Crystal record: Co4AlGe3 (R3)

Co4AlGe3 was built from Co4GaGe3 (R3) by replacing Ga by Al.

Method
Quantum ESPRESSO relaxed the cell in PBEsol, with GBRV 1.5 ultrasoft PBEsol pseudopotentials, cutoffs of 50 Ry for the orbitals and 400 Ry for the density, and Gaussian smearing of 0.1 eV. That geometry also served for r2SCAN (VASP). A copy was also relaxed with the machine-learned potential MACE-MPA-0.

Computing times, on virtual CPUs of a shared Intel Xeon server
Method | k-points | One run
PBEsol (Quantum ESPRESSO) | 8×8×8 | 2.8 min on 16 CPUs
r2SCAN (VASP) | 8×8×8 | not given
MACE-MPA-0 | n/a | under 1 s on 1 CPU
One run is the wall time to compute the 8-atom cell from scratch, at fixed geometry with those k-points, plus any analysis of its bands, orbitals and charges, which differs between methods.

The density of states is a broadened average over interpolated bands, and can be 20% or more from the value at the Fermi level itself. The spins were started parallel, and another order may lie lower.

Properties
Formation energy (eV/atom): PBEsol gives −0.340, MACE-MPA-0 gives −0.313
Spin moment per atom (μB): PBEsol gives 0.12, r2SCAN gives 0.38
Volume per atom (Å³): PBEsol gives 11.80, MACE-MPA-0 gives 12.26
Bulk modulus (GPa): MACE-MPA-0 gives 172
Density of states at E_F (states/eV per atom): PBEsol gives 0.72, r2SCAN gives 0.35

It has no band gap in PBEsol, and the states at the Fermi level are mainly Co d.

Stability
At 0 K, MACE-MPA-0 finds no imaginary vibration in a supercell of 64 atoms.

Structure
{"space_group": "R3 (No. 146, hexagonal axes)", "abc_angstrom": [6.404, 6.404, 7.975], "angles": [90, 90, 120], "sites": [["Co", "3a", 0, 0, 0.6447], ["Co", "9b", 0.0167, 0.2596, 0.1177], ["Al", "3a", 0, 0, 0.3424], ["Ge", "9b", 0.6214, 0.0537, 0.22]]}